Relaxed structures: ZrNi3

One point defect at a time was put into ZrNi3: Ni vacancy; Zr-on-Ni antisite; Zr vacancy. The perfect cell has 24 atoms. Its lattice was held, and the atoms relaxed.

ZrNi3 (P63/mmc), relaxed in r2SCAN:
{"group": "P6_3/mmc", "cell": {"a": 5.268, "c": 4.267}, "sites": [["Ni", "6h", 0.1552, 0.3104, 0.75], ["Zr", "2c", "1/3", "2/3", 0.25]]}

A neutral Ni vacancy in ZrNi3 (P63/mmc), 24-atom cell, relaxed in r2SCAN:
23
Lattice="2.6342 -4.5626 -4.2673 -5.2684 0 -4.2673 2.6342 4.5626 -4.2673" pbc="T T T"
Ni -1.208 -0.695 -9.588
Ni 1.208 -0.695 -9.615
Ni -1.409 -3.862 -7.493
Zr 2.634 -1.52 -7.468
Ni -0.009 -1.407 -7.46
Ni 4.03 0.702 -7.499
Zr -0.003 3.013 -7.533
Ni -2.625 3.156 -7.476
Zr -2.631 -1.55 -7.403
Ni -1.226 0.701 -7.443
Ni 1.239 0.702 -7.436
Ni -4.101 -0.653 -5.354
Ni 1.375 3.831 -5.366
Zr -0.081 -3.064 -5.339
Ni 2.584 -3.119 -5.329
Ni -1.168 -0.653 -5.315
Ni 1.259 -0.732 -5.303
Ni 0.05 1.444 -5.339
Zr -2.634 1.524 -5.334
Zr 2.715 1.498 -5.329
Ni 0 -1.449 -3.2
Ni -1.232 0.703 -3.194
Ni 1.232 0.703 -3.207

A neutral Ni vacancy in ZrNi3 (P63/mmc), 24-atom cell, relaxed in PBEsol:
23
Lattice="2.6187 -4.5357 -4.2508 -5.2374 0 -4.2508 2.6187 4.5357 -4.2508" pbc="T T T"
Ni 1.207 -0.695 -9.579
Ni -1.207 -0.695 -9.55
Ni -1.395 -3.838 -7.464
Ni 4.001 0.7 -7.471
Zr -0.004 2.992 -7.508
Zr -2.615 -1.544 -7.37
Zr 2.619 -1.511 -7.439
Ni -0.008 -1.406 -7.431
Ni -1.224 0.698 -7.414
Ni 1.237 0.7 -7.407
Ni -2.611 3.129 -7.447
Ni 2.569 -3.093 -5.309
Zr -0.084 -3.044 -5.317
Ni 1.259 -0.73 -5.281
Ni -4.072 -0.65 -5.332
Ni -1.165 -0.65 -5.295
Ni 0.05 1.443 -5.318
Zr -2.619 1.516 -5.313
Zr 2.703 1.492 -5.31
Ni 1.359 3.806 -5.346
Ni 0 -1.442 -3.188
Ni -1.233 0.703 -3.181
Ni 1.233 0.703 -3.196

A neutral Zr-on-Ni antisite in ZrNi3 (P63/mmc), 24-atom cell, relaxed in r2SCAN:
24
Lattice="2.6342 -4.5626 -4.2673 -5.2684 0 -4.2673 2.6342 4.5626 -4.2673" pbc="T T T"
Ni -1.375 -0.793 -9.632
Ni 1.375 -0.793 -9.571
Zr 0 1.239 -9.601
Zr -2.655 -1.423 -7.572
Ni -1.366 -3.8 -7.521
Zr 2.634 -1.546 -7.468
Ni -0.021 -1.371 -7.493
Ni 3.988 0.739 -7.503
Ni 1.281 0.739 -7.432
Ni -1.268 0.763 -7.414
Zr 0.02 3.139 -7.364
Ni -2.613 3.192 -7.443
Zr 0.172 -2.995 -5.384
Ni 2.67 -3.187 -5.336
Ni -3.995 -0.746 -5.335
Ni -1.274 -0.746 -5.333
Ni 1.19 -0.682 -5.349
Ni -0.036 1.376 -5.333
Zr -2.634 1.535 -5.334
Zr 2.462 1.567 -5.284
Ni 1.444 3.881 -5.32
Ni 0 -1.477 -3.2
Ni -1.192 0.694 -3.223
Ni 1.192 0.694 -3.178

A neutral Zr-on-Ni antisite in ZrNi3 (P63/mmc), 24-atom cell, relaxed in PBEsol:
24
Lattice="2.6187 -4.5357 -4.2508 -5.2374 0 -4.2508 2.6187 4.5357 -4.2508" pbc="T T T"
Ni -1.357 -0.788 -9.595
Zr 0 1.259 -9.564
Ni 1.357 -0.788 -9.533
Ni -1.356 -3.775 -7.488
Zr -2.639 -1.417 -7.547
Ni -0.022 -1.374 -7.463
Ni 3.964 0.734 -7.472
Zr 2.619 -1.536 -7.439
Ni 1.273 0.734 -7.406
Ni -1.262 0.76 -7.39
Ni -2.597 3.162 -7.415
Zr 0.02 3.118 -7.33
Zr 0.167 -2.98 -5.359
Ni 2.653 -3.161 -5.316
Ni -3.967 -0.745 -5.313
Ni -1.27 -0.745 -5.314
Ni 1.188 -0.681 -5.33
Ni -0.034 1.374 -5.311
Zr -2.619 1.521 -5.313
Zr 2.451 1.555 -5.268
Ni 1.43 3.854 -5.297
Ni 0 -1.471 -3.188
Ni -1.192 0.695 -3.21
Ni 1.192 0.695 -3.167

A neutral Zr vacancy in ZrNi3 (P63/mmc), 24-atom cell, relaxed in r2SCAN:
{"group": "R32", "cell": {"a": 9.125, "c": 12.802}, "sites": [["Ni", "9d", 0, 0.4825, 0], ["Ni", "9e", 0, 0.183, 0.5], ["Ni", "18f", 0.002, 0.1716, 0.8363], ["Ni", "18f", 0.0096, 0.4963, 0.666], ["Zr", "6c", 0, 0, 0.3338], ["Zr", "9e", 0, 0.6695, 0.5]]}

A neutral Zr vacancy in ZrNi3 (P63/mmc), 24-atom cell, relaxed in PBEsol:
{"group": "R32", "cell": {"a": 9.071, "c": 12.752}, "sites": [["Ni", "9d", 0, 0.4833, 0], ["Ni", "9e", 0, 0.1821, 0.5], ["Ni", "18f", 0.0018, 0.1707, 0.8364], ["Ni", "18f", 0.0092, 0.4969, 0.6659], ["Zr", "6c", 0, 0, 0.3338], ["Zr", "9e", 0, 0.6693, 0.5]]}
